Computed properties of Ca4Sn2TeSe5 (C2/m)

This crystal was modelled from Ca2SnTe3 (P-3m1) by replacing 83.3% of the Te by Se in an ordered pattern.

The geometry is from HSE06 (our DFT code, 420 eV cutoff) under symmetry constraints. Single-point runs followed with the hybrid DD-r2SCANH (VASP). Values from r2SCAN (our DFT code) follow a separate relaxation.

Computing times, on virtual CPUs of a shared AMD EPYC server
Method | k-points | One run
HSE06 (our DFT code) | 6×6×6 | 69 s on 16 CPUs
r2SCAN (our DFT code) | 6×6×6 | 2.2 min on 2 CPUs
DD-r2SCANH (VASP) | 3×3×3 | not given
One run is the wall time to compute the 12-atom cell from scratch, at fixed geometry with those k-points, plus any analysis of its bands, orbitals and charges, which differs between methods. One run of DD-r2SCANH (VASP) leaves out the run for its permittivity.

The DD-r2SCANH k-mesh misses a band edge, which was reached by a step of 0.21 eV along the r2SCAN bands. Spin-orbit coupling is left out of the properties listed below, though the crystal holds Te. DD-r2SCANH is a dielectric-dependent global hybrid on r2SCAN, whose share of exact exchange is 1/ε∞. By the cell's electronic permittivity in PBEsol, 1/ε∞ is 11.7%.

Method | Band gap (eV) | Formation energy (eV/atom) | Volume per atom (Å³) | Harmonic-mean electron mass (m_e)
HSE06 | 1.72 | −1.503 | 27.92 | n/a
r2SCAN | 1.51 | −1.576 | 27.88 | 0.270
DD-r2SCANH | 1.97 | n/a | n/a | n/a

In HSE06 the gap is direct in this ordered cell.

At 0 K, PBEsol in our DFT code finds no imaginary vibration at the zone centre. Its HSE06 energy of mixing from Ca2SnTe3 and Ca2SnSe3 in the P-3m1 structure is +24 meV/atom.

The crystal is monoclinic (C2/m). Its primitive cell in POSCAR format:
Ca4Sn2TeSe5
1.0
-4.2802 0 0
0 7.4346 0.0016
2.1401 -3.7195 -10.5284
Ca Sn Se Te
4 2 5 1
Direct
0.8375 0.1598 0.6749
0.3335 0.6774 0.667
0.1665 0.8226 0.333
0.6625 0.3402 0.3251
0.0002 0.9919 0.0004
0.4998 0.5081 0.9996
0.75 0.75 0.5
0.5854 0.9149 0.1707
0.0837 0.4207 0.1674
0.4163 0.0793 0.8326
0.9146 0.5851 0.8293
0.25 0.25 0.5